Relaxed structures: MgI2

Biaxial strain was applied to MgI2 in the (0001) plane. Positive strain is tensile. The atoms and the rest of the lattice relaxed, so that the only stress is the imposed one.

MgI2 (P-3m1), -1.2% biaxial strain in the (0001) plane, relaxed in PBE+D3(BJ) (VASP):
{"group": "P-3m1", "cell": {"a": 4.071, "c": 6.871}, "sites": [["I", "2d", "1/3", "2/3", 0.2465], ["Mg", "1a", 0, 0, 0]]}

MgI2 (P-3m1), +1.2% biaxial strain in the (0001) plane, relaxed in PBE+D3(BJ) (VASP):
{"group": "P-3m1", "cell": {"a": 4.17, "c": 6.78}, "sites": [["I", "2d", "1/3", "2/3", 0.2447], ["Mg", "1a", 0, 0, 0]]}

MgI2 (P-3m1), +2.4% biaxial strain in the (0001) plane, relaxed in PBE+D3(BJ) (VASP):
{"group": "P-3m1", "cell": {"a": 4.22, "c": 6.732}, "sites": [["I", "2d", "1/3", "2/3", 0.2438], ["Mg", "1a", 0, 0, 0]]}

MgI2 (P-3m1), +2.4% biaxial strain in the (0001) plane, other dimensions held, relaxed in PBE+D3(BJ) (VASP):
{"group": "P-3m1", "cell": {"a": 4.22, "c": 6.826}, "sites": [["I", "2d", "1/3", "2/3", 0.2412], ["Mg", "1a", 0, 0, 0]]}
